Relaxed structures: BaCaZnBi2

In BaCaZnBi2, one Bi atom in 12 (8-fold site) was replaced by Ge or Sn. All runs used one cell of 30 atoms, in which the atoms and the lattice relaxed.

BaCaZnBi2 (Cmc21), relaxed in SG4 (VASP):
{"group": "Cmc2_1", "cell": {"a": 4.761, "b": 18.291, "c": 7.339}, "sites": [["Ba", "4a", 0, 0.203, 0.9929], ["Bi", "4a", 0, 0.1577, 0.4703], ["Bi", "4a", 0, 0.4366, 0.4754], ["Ca", "4a", 0, 0.0111, 0.7074], ["Zn", "4a", 0, 0.4118, 0.8642]]}

Ge substituting for Bi (8-fold site) in BaCaZnBi2 (Cmc21), 1 in 12, relaxed in r2SCAN (our DFT code):
30
Lattice="4.7248 0.0092 -7.4809 -7.0873 9.2949 -0.0116 7.088 9.2955 -0.0109" pbc="T T T"
Ba 7.094 5.54 -7.407
Ba 2.267 5.633 -7.406
Bi 9.456 8.173 -7.358
Ge 0 8.25 -7.389
Ba 4.816 14.934 -7.419
Bi 4.71 2.971 -7.252
Bi 4.719 8.159 -7.338
Bi 2.384 12.26 -7.26
Bi 7.083 12.221 -7.24
Zn -0.001 10.737 -6.727
Zn 4.707 10.92 -6.468
Zn 9.47 10.939 -6.467
Ca -2.281 9.016 -5.355
Ca 2.265 9.011 -5.36
Ca 7.101 9.053 -5.299
Ba 4.73 3.764 -3.67
Ba 2.365 13.043 -3.702
Bi 2.385 1.131 -3.621
Ba -0.008 3.748 -3.638
Bi -0.009 10.436 -3.648
Bi 4.713 10.411 -3.62
Bi -2.385 6.388 -3.481
Bi 2.353 6.374 -3.491
Bi 0.032 15.687 -3.496
Zn -0.02 7.688 -2.719
Zn 4.737 7.662 -2.722
Zn 2.37 16.957 -2.44
Ca 2.347 9.55 -1.581
Ca -2.404 9.546 -1.542
Ca 7.148 9.543 -1.538

Ge substituting for Bi (8-fold site) in BaCaZnBi2 (Cmc21), 1 in 12, relaxed in PBEsol (our DFT code):
30
Lattice="4.6972 0.0045 -7.3463 -7.0463 9.1418 -0.0059 7.0466 9.142 -0.0051" pbc="T T T"
Ba 7.052 5.432 -7.276
Ba 2.245 5.526 -7.279
Ba 4.796 14.674 -7.288
Bi 4.689 7.99 -7.168
Bi 9.402 8.002 -7.186
Ge 0.001 8.093 -7.224
Bi 4.678 2.931 -7.138
Bi 7.041 12.016 -7.123
Bi 2.373 12.068 -7.142
Zn -0.001 10.585 -6.591
Zn 4.677 10.744 -6.347
Zn 9.415 10.759 -6.349
Ca -2.264 8.892 -5.255
Ca 2.251 8.886 -5.257
Ca 7.055 8.934 -5.201
Ba -0.007 3.696 -3.583
Ba 4.7 3.716 -3.611
Bi -0.01 10.292 -3.552
Ba 2.354 12.839 -3.636
Bi 2.373 1.126 -3.525
Bi 4.684 10.26 -3.516
Bi 0.033 15.418 -3.45
Bi -2.372 6.27 -3.438
Bi 2.338 6.257 -3.439
Zn -0.022 7.548 -2.668
Zn 4.712 7.52 -2.667
Zn 2.357 16.658 -2.397
Ca -2.387 9.36 -1.504
Ca 2.331 9.355 -1.546
Ca 7.104 9.357 -1.501

Ge substituting for Bi (8-fold site) in BaCaZnBi2 (Cmc21), 1 in 12, relaxed in SG4 (VASP):
30
Lattice="4.7249 0.0016 -7.3121 -7.0881 9.1009 -0.0025 7.0879 9.1007 -0.0016" pbc="T T T"
Ba 7.093 5.395 -7.241
Ba 2.25 5.493 -7.242
Ge 0 8.051 -7.176
Ba 4.832 14.6 -7.248
Bi 4.704 2.914 -7.118
Bi 4.716 7.93 -7.109
Bi 9.456 7.944 -7.125
Bi 7.081 11.95 -7.103
Bi 2.39 12.011 -7.121
Zn 0 10.561 -6.551
Zn 4.702 10.703 -6.316
Zn 9.471 10.721 -6.317
Ca -2.273 8.877 -5.233
Ca 2.262 8.867 -5.234
Ca 7.094 8.922 -5.178
Ba -0.009 3.688 -3.569
Ba 4.729 3.709 -3.594
Ba 2.368 12.788 -3.617
Bi 2.388 1.132 -3.49
Bi 4.71 10.225 -3.476
Bi -0.009 10.26 -3.511
Bi -2.387 6.244 -3.435
Bi 2.353 6.229 -3.431
Bi 0.034 15.351 -3.447
Zn -0.024 7.496 -2.652
Zn 4.741 7.469 -2.648
Zn 2.37 16.565 -2.382
Ca -2.398 9.291 -1.494
Ca 2.344 9.278 -1.537
Ca 7.142 9.289 -1.491

Ge substituting for Bi (8-fold site) in BaCaZnBi2 (Cmc21), 1 in 12, relaxed in HSE06 (our DFT code):
30
Lattice="4.7644 0.0032 -7.4592 -7.1469 9.2596 -0.0043 7.1475 9.26 -0.0035" pbc="T T T"
Ba 7.153 5.529 -7.379
Ba 2.279 5.628 -7.382
Ba 4.866 14.893 -7.387
Bi 4.762 8.118 -7.279
Bi 9.529 8.131 -7.307
Ge -0.004 8.218 -7.343
Bi 4.748 2.977 -7.236
Bi 2.407 12.232 -7.241
Bi 7.143 12.181 -7.218
Zn 0 10.746 -6.724
Zn 4.744 10.908 -6.46
Zn 9.552 10.927 -6.462
Ca -2.295 8.987 -5.333
Ca 2.276 8.979 -5.337
Ca 7.162 9.025 -5.272
Ba 4.773 3.731 -3.657
Ba 2.385 12.973 -3.685
Bi 2.403 1.124 -3.587
Ba -0.009 3.717 -3.624
Bi -0.01 10.387 -3.597
Bi 4.75 10.364 -3.582
Bi -2.403 6.341 -3.478
Bi 2.374 6.326 -3.481
Bi 0.031 15.603 -3.487
Zn -0.021 7.611 -2.711
Zn 4.779 7.591 -2.725
Zn 2.39 16.862 -2.449
Ca 2.367 9.497 -1.563
Ca -2.423 9.496 -1.519
Ca 7.204 9.496 -1.515

Sn substituting for Bi (8-fold site) in BaCaZnBi2 (Cmc21), 1 in 12, relaxed in r2SCAN (our DFT code):
30
Lattice="4.7464 0.0029 -7.5187 -7.1197 9.3124 -0.0037 7.1212 9.3136 -0.0026" pbc="T T T"
Ba 2.349 5.574 -7.459
Ba 4.77 14.89 -7.467
Ba 7.124 5.544 -7.437
Sn -0.001 8.178 -7.371
Bi 4.747 8.176 -7.382
Bi 9.494 8.187 -7.394
Bi 4.743 2.959 -7.27
Bi 7.119 12.239 -7.274
Bi 2.381 12.267 -7.266
Zn 0 10.804 -6.634
Zn 4.739 10.939 -6.496
Zn 9.506 10.954 -6.49
Ca -2.358 9.043 -5.334
Ca 2.35 9.042 -5.334
Ca 7.129 9.067 -5.325
Ba 0.002 3.777 -3.698
Ba 4.748 3.769 -3.695
Ba 2.37 13.079 -3.705
Bi 2.379 1.137 -3.632
Bi -0.004 10.457 -3.646
Bi 4.746 10.452 -3.632
Bi -2.386 6.389 -3.505
Bi 2.374 6.389 -3.487
Bi 0.012 15.711 -3.521
Zn -0.014 7.7 -2.736
Zn 4.757 7.684 -2.728
Zn 2.378 16.99 -2.555
Ca -2.384 9.581 -1.555
Ca 2.363 9.572 -1.579
Ca 7.142 9.584 -1.556

Sn substituting for Bi (8-fold site) in BaCaZnBi2 (Cmc21), 1 in 12, relaxed in PBEsol (our DFT code):
30
Lattice="4.7444 -0.006 -7.3642 -7.1164 9.1139 0.0076 7.1183 9.1154 0.0085" pbc="T T T"
Ba 2.344 5.435 -7.308
Ba 7.12 5.406 -7.292
Ba 4.774 14.554 -7.304
Sn 0.001 7.974 -7.167
Bi 4.751 7.956 -7.18
Bi 9.483 7.966 -7.188
Bi 4.742 2.886 -7.146
Bi 2.38 12 -7.136
Bi 7.117 11.973 -7.141
Zn 0.002 10.621 -6.453
Zn 4.737 10.724 -6.348
Zn 9.501 10.737 -6.337
Ca -2.357 8.896 -5.228
Ca 2.353 8.891 -5.228
Ca 7.123 8.918 -5.214
Ba 0.002 3.71 -3.63
Ba 4.745 3.707 -3.62
Ba 2.371 12.82 -3.622
Bi 2.378 1.132 -3.51
Bi -2.381 6.246 -3.46
Bi -0.003 10.262 -3.525
Bi 4.744 10.256 -3.506
Bi 0.01 15.367 -3.46
Bi 2.371 6.243 -3.442
Zn -0.013 7.504 -2.666
Zn 4.753 7.492 -2.658
Zn 2.377 16.589 -2.479
Ca -2.381 9.315 -1.514
Ca 2.363 9.315 -1.541
Ca 7.137 9.316 -1.513

Sn substituting for Bi (8-fold site) in BaCaZnBi2 (Cmc21), 1 in 12, relaxed in SG4 (VASP):
30
Lattice="4.7603 -0.0079 -7.3357 -7.1404 9.1003 0.0099 7.1417 9.1013 0.0106" pbc="T T T"
Ba 2.349 5.42 -7.278
Ba 7.144 5.389 -7.263
Ba 4.793 14.525 -7.273
Bi 4.757 2.879 -7.129
Bi 4.766 7.927 -7.134
Bi 9.515 7.937 -7.141
Sn 0.001 7.954 -7.124
Bi 7.14 11.95 -7.122
Bi 2.389 11.979 -7.116
Zn 0.002 10.616 -6.427
Zn 4.754 10.707 -6.328
Zn 9.532 10.72 -6.314
Ca -2.365 8.9 -5.203
Ca 2.361 8.894 -5.204
Ca 7.146 8.92 -5.191
Ba 0.002 3.709 -3.617
Ba 4.76 3.707 -3.607
Ba 2.379 12.806 -3.605
Bi 2.386 1.139 -3.479
Bi -2.389 6.237 -3.456
Bi 7.149 6.244 -3.464
Bi -0.003 10.259 -3.493
Bi 4.759 10.25 -3.475
Bi 2.378 6.233 -3.438
Zn -0.013 7.488 -2.66
Zn 4.767 7.476 -2.65
Zn 2.384 16.554 -2.473
Ca -2.387 9.284 -1.504
Ca 2.371 9.281 -1.53
Ca 7.158 9.283 -1.503

Sn substituting for Bi (8-fold site) in BaCaZnBi2 (Cmc21), 1 in 12, relaxed in HSE06 (our DFT code):
30
Lattice="4.788 -0.0065 -7.4914 -7.1847 9.2732 0.0064 7.1847 9.2732 0.0098" pbc="T T T"
Ba 7.185 5.537 -7.407
Ba 2.358 5.576 -7.432
Ba 4.822 14.851 -7.43
Sn -0.004 8.15 -7.309
Bi 4.802 8.128 -7.313
Bi 9.562 8.139 -7.331
Bi 4.779 2.967 -7.249
Bi 2.406 12.236 -7.244
Bi 7.182 12.197 -7.243
Zn -0.002 10.819 -6.613
Zn 4.778 10.927 -6.471
Zn 9.589 10.939 -6.471
Ca -2.383 9.004 -5.311
Ca 2.37 8.999 -5.31
Ca 7.192 9.026 -5.286
Ba 0 3.736 -3.68
Ba 4.793 3.729 -3.678
Ba 2.392 12.998 -3.687
Bi 2.398 1.119 -3.584
Bi -0.005 10.397 -3.595
Bi 4.785 10.395 -3.583
Bi -2.403 6.336 -3.506
Bi 2.395 6.331 -3.483
Bi 0.01 15.611 -3.504
Zn -0.013 7.614 -2.723
Zn 4.799 7.601 -2.719
Zn 2.399 16.867 -2.542
Ca 2.384 9.518 -1.554
Ca -2.401 9.522 -1.522
Ca 7.199 9.527 -1.518
